Relaxed structures: Ti4AgCu3Al4

One point defect at a time was put into Ti4AgCu3Al4: Al vacancy (next to 1 Ag, 2 Al, 3 Cu and 6 Ti); Ti vacancy (next to 2 Ag, 7 Al, 3 Cu and 4 Ti). The perfect cell has 36 atoms. Its lattice was held, and the atoms relaxed.

Ti4AgCu3Al4 (Amm2), spin-polarized, relaxed in r2SCAN+rVV10:
{"group": "Amm2", "cell": {"a": 8.118, "b": 5.084, "c": 8.692}, "sites": [["Ag", "2a", 0, 0, 0.834], ["Al", "4c", 0.2689, 0, 0.9989], ["Al", "4d", 0, 0.2445, 0.5884], ["Cu", "2b", 0.5, 0, 0.1728], ["Cu", "4e", 0.5, 0.2394, 0.4119], ["Ti", "4c", 0.198, 0, 0.335], ["Ti", "4c", 0.3243, 0, 0.6624]]}

A neutral Al vacancy (next to 1 Ag, 2 Al, 3 Cu and 6 Ti) in Ti4AgCu3Al4 (Amm2), 36-atom cell, spin-polarized, relaxed in r2SCAN:
35
Lattice="8.1411 0 0 0 0 8.713 0 -7.6467 4.3565" pbc="T T T"
Cu 3.982 -1.267 0.733
Ag 0.081 0 1.427
Cu 4.065 -2.513 2.833
Ti 2.658 -5.052 2.919
Ti 5.497 -5.109 2.946
Ti 5.479 0 2.925
Ti 2.639 0 2.966
Al 8.131 -3.863 3.594
Al 8.138 -1.247 3.576
Al 2.186 -2.553 4.365
Al 5.94 -2.546 4.367
Cu 3.982 -6.38 5.089
Cu 4.069 -3.906 5.105
Cu 4.063 -1.221 5.162
Ti 1.627 -5.073 5.813
Ti 6.526 -5.116 5.781
Ag 8.131 -2.538 5.81
Ti 1.627 0 5.765
Ti 6.528 0 5.811
Cu 4.065 -5.134 7.189
Ti 2.658 -2.594 7.275
Ti 5.497 -2.538 7.302
Cu 3.959 0 7.28
Al 8.138 -6.4 7.932
Al 8.131 -3.783 7.95
Al 0.121 -1.278 7.97
Al 2.186 -5.093 8.721
Al 5.94 -5.101 8.723
Al 5.98 0 8.703
Cu 4.063 -6.426 9.518
Cu 4.069 -3.741 9.461
Ti 6.526 -2.531 10.137
Ag 8.131 -5.109 10.166
Ti 1.627 -2.574 10.169
Al 0.121 -6.369 12.327

A neutral Al vacancy (next to 1 Ag, 2 Al, 3 Cu and 6 Ti) in Ti4AgCu3Al4 (Amm2), 36-atom cell, spin-polarized, relaxed in PBEsol:
35
Lattice="8.071 0 0 0 0 8.66 0 -7.6156 4.33" pbc="T T T"
Cu 3.932 -1.258 0.725
Ag 0.081 0 1.416
Cu 4.026 -2.493 2.811
Ti 5.451 -5.099 2.931
Ti 2.647 -5.001 2.89
Ti 5.423 0 2.907
Ti 2.605 0 2.955
Al 8.058 -1.241 3.543
Al 8.055 -3.858 3.569
Al 2.16 -2.539 4.345
Al 5.884 -2.539 4.342
Cu 3.932 -6.358 5.055
Cu 4.029 -3.902 5.07
Cu 4.026 -1.211 5.14
Ti 1.632 0 5.72
Ti 6.444 -5.091 5.752
Ti 1.629 -5.046 5.784
Ag 8.051 -2.519 5.773
Ti 6.449 0 5.779
Cu 4.026 -5.123 7.141
Ti 2.647 -2.615 7.22
Cu 3.896 0 7.245
Ti 5.451 -2.517 7.261
Al 8.058 -6.374 7.873
Al 8.055 -3.757 7.899
Al 0.202 -1.271 7.922
Al 5.947 0 8.649
Al 2.16 -5.077 8.675
Al 5.884 -5.076 8.672
Cu 4.029 -3.713 9.4
Cu 4.026 -6.404 9.47
Ag 8.051 -5.096 10.103
Ti 1.629 -2.569 10.114
Ti 6.444 -2.525 10.082
Al 0.202 -6.345 12.252

A neutral Al vacancy (next to 1 Ag, 2 Al, 3 Cu and 6 Ti) in Ti4AgCu3Al4 (Amm2), 36-atom cell, spin-polarized, relaxed in r2SCAN+rVV10:
35
Lattice="8.1177 0 0 0 0 8.692 0 -7.6264 4.346" pbc="T T T"
Cu 3.966 -1.263 0.73
Ag 0.08 0 1.424
Cu 4.054 -2.506 2.826
Ti 5.481 -5.095 2.938
Ti 2.652 -5.04 2.911
Ti 5.463 0 2.916
Ti 2.632 0 2.954
Al 8.107 -3.854 3.585
Al 8.115 -1.244 3.568
Al 2.18 -2.546 4.355
Al 5.923 -2.539 4.357
Cu 3.966 -6.363 5.076
Cu 4.057 -3.896 5.092
Cu 4.052 -1.217 5.149
Ti 1.624 -5.061 5.799
Ti 6.505 -5.103 5.768
Ag 8.108 -2.531 5.797
Ti 1.624 0 5.753
Ti 6.508 0 5.799
Cu 4.054 -5.121 7.172
Ti 2.652 -2.586 7.257
Ti 5.481 -2.531 7.284
Cu 3.943 0 7.264
Al 8.115 -6.383 7.914
Al 8.107 -3.773 7.931
Al 0.128 -1.274 7.952
Al 2.18 -5.08 8.701
Al 5.923 -5.087 8.703
Al 5.963 0 8.681
Cu 4.057 -3.73 9.438
Cu 4.052 -6.41 9.495
Ag 8.108 -5.095 10.143
Ti 1.624 -2.565 10.145
Ti 6.505 -2.524 10.114
Al 0.128 -6.353 12.298

A neutral Ti vacancy (next to 2 Ag, 7 Al, 3 Cu and 4 Ti) in Ti4AgCu3Al4 (Amm2), 36-atom cell, spin-polarized, relaxed in r2SCAN:
35
Lattice="8.1411 0 0 0 0 8.713 0 -7.6467 4.3565" pbc="T T T"
Al 2.183 0 0.039
Al 5.953 0 0.013
Cu 4.068 -1.333 0.76
Ag 0.003 0 1.455
Ti 2.667 -5.108 2.935
Ti 5.513 -5.093 2.949
Cu 4.063 -2.54 2.855
Ti 5.51 0 2.934
Ti 2.674 0 2.958
Al 0.01 -3.86 3.581
Al 8.121 -1.261 3.571
Al 2.177 -2.564 4.356
Al 5.958 -2.554 4.361
Cu 4.068 -6.314 5.117
Cu 4.067 -3.866 5.132
Cu 4.082 -1.225 5.119
Ti 1.612 -5.101 5.79
Ti 6.508 -5.098 5.796
Ag 0.005 -2.528 5.797
Ti 6.479 0 5.8
Cu 4.063 -5.107 7.212
Cu 4.071 0 7.212
Ti 5.513 -2.554 7.305
Ti 2.667 -2.538 7.292
Al 8.121 -6.386 7.927
Al 0.01 -3.787 7.938
Al 8.129 -1.3 7.951
Al 2.177 -5.082 8.712
Al 5.958 -5.092 8.718
Cu 4.082 -6.422 9.476
Cu 4.067 -3.781 9.489
Ti 1.612 -2.546 10.146
Ag 0.005 -5.119 10.154
Ti 6.508 -2.548 10.153
Al 8.129 -6.347 12.308

A neutral Ti vacancy (next to 2 Ag, 7 Al, 3 Cu and 4 Ti) in Ti4AgCu3Al4 (Amm2), 36-atom cell, spin-polarized, relaxed in PBEsol:
35
Lattice="8.071 0 0 0 0 8.66 0 -7.6156 4.33" pbc="T T T"
Al 5.902 0 0.018
Al 2.166 0 0.074
Ag 8.069 0 1.438
Cu 4.029 -2.528 2.838
Ti 5.458 -5.075 2.934
Ti 5.46 0 2.921
Ti 2.652 0 2.989
Al 0.007 -3.847 3.545
Al 8.053 -1.261 3.523
Al 2.156 -2.578 4.319
Al 5.909 -2.542 4.337
Cu 4.034 -6.281 5.088
Cu 4.034 -3.854 5.106
Cu 4.051 -1.22 5.093
Ti 1.626 -5.082 5.756
Ti 6.415 -5.074 5.766
Ag 0.005 -2.519 5.755
Ti 6.447 0 5.771
Cu 4.029 -5.087 7.168
Ti 2.644 -2.491 7.226
Cu 4.04 0 7.168
Ti 5.458 -2.541 7.264
Al 8.053 -6.355 7.854
Al 0.007 -3.769 7.875
Al 8.058 -1.307 7.913
Al 2.156 -5.038 8.649
Al 5.909 -5.073 8.667
Cu 4.051 -6.396 9.423
Cu 4.034 -3.762 9.436
Cu 4.034 -1.334 9.418
Ag 0.005 -5.096 10.085
Ti 1.626 -2.534 10.086
Ti 6.415 -2.542 10.096
Ti 2.644 -5.124 11.556
Al 8.058 -6.308 12.243

A neutral Ti vacancy (next to 2 Ag, 7 Al, 3 Cu and 4 Ti) in Ti4AgCu3Al4 (Amm2), 36-atom cell, spin-polarized, relaxed in r2SCAN+rVV10:
35
Lattice="8.1177 0 0 0 0 8.692 0 -7.6264 4.346" pbc="T T T"
Al 2.178 0 0.038
Al 5.936 0 0.012
Cu 4.056 -1.329 0.759
Ag 0.003 0 1.451
Cu 4.051 -2.534 2.848
Ti 2.661 -5.097 2.925
Ti 5.496 -5.079 2.941
Ti 5.492 0 2.925
Ti 2.667 0 2.953
Al 0.01 -3.85 3.573
Al 8.098 -1.257 3.564
Al 2.171 -2.556 4.347
Al 5.94 -2.547 4.351
Cu 4.056 -6.297 5.105
Cu 4.055 -3.856 5.119
Cu 4.069 -1.221 5.107
Ti 1.608 -5.088 5.777
Ti 6.49 -5.085 5.782
Ag 0.005 -2.522 5.784
Ti 6.463 0 5.787
Cu 4.051 -5.092 7.194
Cu 4.058 0 7.194
Ti 2.661 -2.529 7.271
Ti 5.496 -2.548 7.287
Al 8.098 -6.37 7.91
Al 0.01 -3.776 7.919
Al 8.107 -1.296 7.931
Al 2.171 -5.07 8.693
Al 5.94 -5.08 8.697
Cu 4.069 -6.406 9.453
Cu 4.055 -3.77 9.465
Ag 0.005 -5.104 10.13
Ti 1.608 -2.539 10.123
Ti 6.49 -2.542 10.128
Al 8.107 -6.331 12.277
